Orthorhombic WMo3Se2Te6 from first principles

The starting structure is that of MoTe2 (P6_3/mmc), with 1/4 of the Mo replaced by W and 1/4 of the Te replaced by Se in one ordered arrangement.

How was it computed?
The DFT code relaxed the cell in rVV10, with the DFT code's soft PAW datasets, plane waves to 420 eV, Gaussian smearing of 0.02 eV. That geometry also served for the hybrid PBE0 and r2SCAN+rVV10.

Computing times, on virtual CPUs of a shared Intel Xeon (Granite Rapids) server
Method | k-points | One run
rVV10 | 8×8×8 | 2.9 min on 6 CPUs
r2SCAN+rVV10 | 8×8×8 | 7.8 min on 2 CPUs
PBE0 | 4×4×4 | 5.2 min on 6 CPUs
One run is the wall time to compute the 12-atom cell from scratch, at fixed geometry with those k-points, plus any analysis of its bands, orbitals and charges, which differs between methods.

The PBE0 k-mesh misses a band edge, which was reached by a step of 0.23 eV along the rVV10 bands. Spin-orbit coupling is left out of the properties listed below, though the crystal holds Te and W. In r2SCAN+rVV10, the conduction edge lies off the points of symmetry and was only roughly located, which at times puts the electron mass 10% or more off. The geometry comes from the rVV10 functional, which tends to make lattice constants too large, by up to about 3%.

What does the calculation predict?
Property | Method and value
Band gap (eV) | rVV10 gives 0.71, PBE0 gives 1.70, r2SCAN+rVV10 gives 0.76
Formation energy (eV/atom) | rVV10 gives −0.217
Volume per atom (Å³) | rVV10 gives 25.38
Harmonic-mean electron mass (m_e) | r2SCAN+rVV10 gives 0.759

In rVV10 the gap is nearly direct; the conduction edge is mainly Mo d.

Where are the atoms?
The crystal is orthorhombic (Imm2). Its primitive cell in extended XYZ format, in Å:
12
Lattice="0 3.5361 0 6.1136 0 0 3.0568 1.768 -14.0882" pbc="T T T"
Se 7.133 1.768 -5.437
Se 4.076 3.536 -8.651
Mo 2.045 3.536 -7.039
Mo 4.064 0 0
Mo 5.102 1.768 -7.049
Te 5.085 1.768 -12.227
Te 2.028 3.536 -1.861
Te 7.146 1.768 -8.914
Te 4.089 3.536 -5.174
Te 8.147 3.536 -12.244
Te 5.09 1.768 -1.844
W 1.018 1.768 0